Computed properties of GaSbO4 (P3121)

This crystal was derived from GaAsO4 (P3121) by replacing As by Sb.

Structure relaxed by PBE in the program VASP. Also run on that structure: the hybrid PBE0@PBE (GPAW). Relaxed separately: the machine-learned potential SevenNet-0.

Computing times, on virtual CPUs of a shared server
Method | k-points | One run
PBE (VASP) | 5×5×2 | not given
PBE0@PBE (GPAW) | 3×3×1 | 2.5 min on 4 CPUs
SevenNet-0 | n/a | under 1 s on 1 CPU
One run is the wall time to compute the 18-atom cell from scratch, at fixed geometry with those k-points, plus any analysis of its bands, orbitals and charges, which differs between methods.

{"space_group": "P3121 (No. 152)", "abc_angstrom": [5.297, 5.297, 12.188], "angles": [90, 90, 120], "sites": [["O", "6c", 0.3131, 0.3922, 0.1226], ["O", "6c", 0.0878, 0.6932, 0.2918], ["Ga", "3a", 0.4487, 0, 0.3333], ["Sb", "3b", 0, 0.4472, 0.1667]]}

Ga has 4 O at 1.86 Å; Sb has 4 O at 1.90 to 1.91 Å.

At 0 K, SevenNet-0 finds no imaginary vibration in a supercell of 72 atoms.

Property | Method and value
Band gap (eV) | PBE gives 2.15, PBE0@PBE gives 4.62
Formation energy (eV/atom) | PBE gives −1.402, SevenNet-0 gives −1.435
Volume per atom (Å³) | PBE gives 16.46, SevenNet-0 gives 16.14
Bulk modulus (GPa) | SevenNet-0 gives 25
Harmonic-mean electron mass (m_e) | PBE gives 0.406

In PBE the gap is nearly direct; the valence edge is mainly O p; the conduction edge is mainly O p and Sb s.

A sample of this composition has been made, with a cell that fits P42/mnm (quoted by Hiroi, 2015).